Relaxed structures: BaSnNb2O8

Films of BaSnNb2O8 were cut with (100) or (110) faces. Each has the bulk's composition, and bare surfaces. Indices refer to the conventional cell of the ordered crystal (C2/m). The in-plane lattice was held at the bulk's, and all atoms relaxed.

The (110) surface of BaSnNb2O8 (C2/m), 10.0 Å film, relaxed in HSE06:
24
Lattice="7.7268 0.0462 0 -0.1035 5.4806 0 0 0 21.6608" pbc="T T F"
O 0.032 1.595 6.044
O 4.955 2.345 6.864
Nb 6.474 1.338 7.221
Ba 1.273 3.544 7.326
O 6.312 4.964 7.624
O 3.445 4.531 8.385
O 1.875 1.261 8.598
O 7.015 2.505 8.59
Sn 5.218 3.573 8.611
Nb 3.227 0.588 9.505
O 4.52 1.88 9.512
O 5.207 4.541 10.409
O 2.684 0.151 11.251
O 3.371 2.811 12.149
Nb 4.663 4.103 12.156
Sn 2.672 1.119 13.05
O 0.875 2.187 13.071
O 6.015 3.43 13.063
O 4.445 0.16 13.276
O 1.475 5.208 14.037
Ba 6.617 1.148 14.335
Nb 1.416 3.353 14.44
O 2.935 2.347 14.797
O 0.131 3.051 15.617

The (110) surface of BaSnNb2O8 (C2/m), 10.0 Å film, relaxed in PBEsol:
24
Lattice="7.6781 0 0 -0.1351 5.3986 0 0 0 21.6608" pbc="T T F"
O 0.17 1.648 6.072
O 5.017 2.236 6.952
Nb 6.59 1.292 7.284
Ba 1.367 3.574 7.343
O 6.481 4.823 7.666
O 3.556 4.487 8.331
O 2.021 1.278 8.573
O 7.136 2.433 8.674
Sn 5.307 3.504 8.671
Nb 3.345 0.57 9.528
O 4.65 1.863 9.667
O 5.145 4.549 10.445
O 2.668 0.025 11.215
O 3.164 2.712 11.994
Nb 4.468 4.004 12.133
Sn 2.506 1.07 12.99
O 0.677 2.142 12.987
O 5.792 3.296 13.088
O 4.257 0.087 13.33
O 1.197 5.15 13.995
Ba 6.446 1.001 14.318
Nb 1.223 3.282 14.376
O 2.797 2.338 14.708
O -0.035 2.926 15.589

The (110) surface of BaSnNb2O8 (C2/m), 10.0 Å film, relaxed in r2SCAN:
24
Lattice="7.7395 -0.042 0 -0.1657 5.3872 0 0 0 21.6608" pbc="T T F"
O 0.079 1.673 6.014
O 4.988 2.247 6.926
Nb 6.561 1.292 7.232
Ba 1.291 3.643 7.283
O 6.391 4.817 7.624
O 3.501 4.437 8.389
O 1.929 1.221 8.513
O 7.098 2.431 8.63
Sn 5.276 3.486 8.665
Nb 3.258 0.57 9.504
O 4.586 1.837 9.618
O 5.232 4.472 10.458
O 2.618 0.049 11.203
O 3.265 2.684 12.043
Nb 4.593 3.951 12.157
Sn 2.575 1.035 12.995
O 0.753 2.09 13.031
O 5.922 3.301 13.148
O 4.35 0.085 13.272
O 1.294 5.091 14.037
Ba 6.56 0.878 14.377
Nb 1.29 3.229 14.428
O 2.863 2.274 14.734
O 0.032 2.891 15.647
